Computed properties of MnHg3 (P4/mmm)

MnHg3 was modelled from MnZn3 (Pm-3m) by replacing Zn by Hg.

How was it computed?
Structure relaxed by PBEsol in the program VASP. Relaxed separately: the machine-learned potential PET-OMat-S.

Computing times, on virtual CPUs of a shared server
Method | k-points | One run
PBEsol (VASP) | 10×10×6 | 3.2 min on 8 CPUs
PET-OMat-S | n/a | under 1 s on 1 CPU
One run is the wall time to compute the 8-atom cell from scratch, at fixed geometry with those k-points, plus any analysis of its bands, orbitals and charges, which differs between methods.

A machine-learned potential finds that this structure, once disturbed, distorts and gains at least 70 meV per atom. The density of states is a broadened average over interpolated bands, and can be 20% or more from the value at the Fermi level itself. The formation energy's elemental references include antiferromagnetic fcc Mn. Bulk MnHg3 was computed with one antiparallel order, which can lower its symmetry. At its relaxed geometry under PBEsol, the parallel order ends about 110 meV per magnetic atom higher, and no other order was tried.

What does the calculation predict?
Formation energy (eV/atom): PBEsol gives 0.228, PET-OMat-S gives 0.291
Volume per atom (Å³): PBEsol gives 19.61, PET-OMat-S gives 21.45
Density of states within 0.4 eV of E_F (states/eV per atom): PBEsol gives 0.49

It has no band gap in PBEsol.

What is known of its stability?
At 0 K, PET-OMat-S finds almost no stiffness against one strain. In PBEsol it is unstable against its elements.

Where are the atoms?
Tetragonal, P4/mmm (No. 123), with a = 4.402 Å, c = 4.049 Å
Mn 1a (0, 0, 0)
Hg 2e (0, 1/2, 1/2), 1c (1/2, 1/2, 0)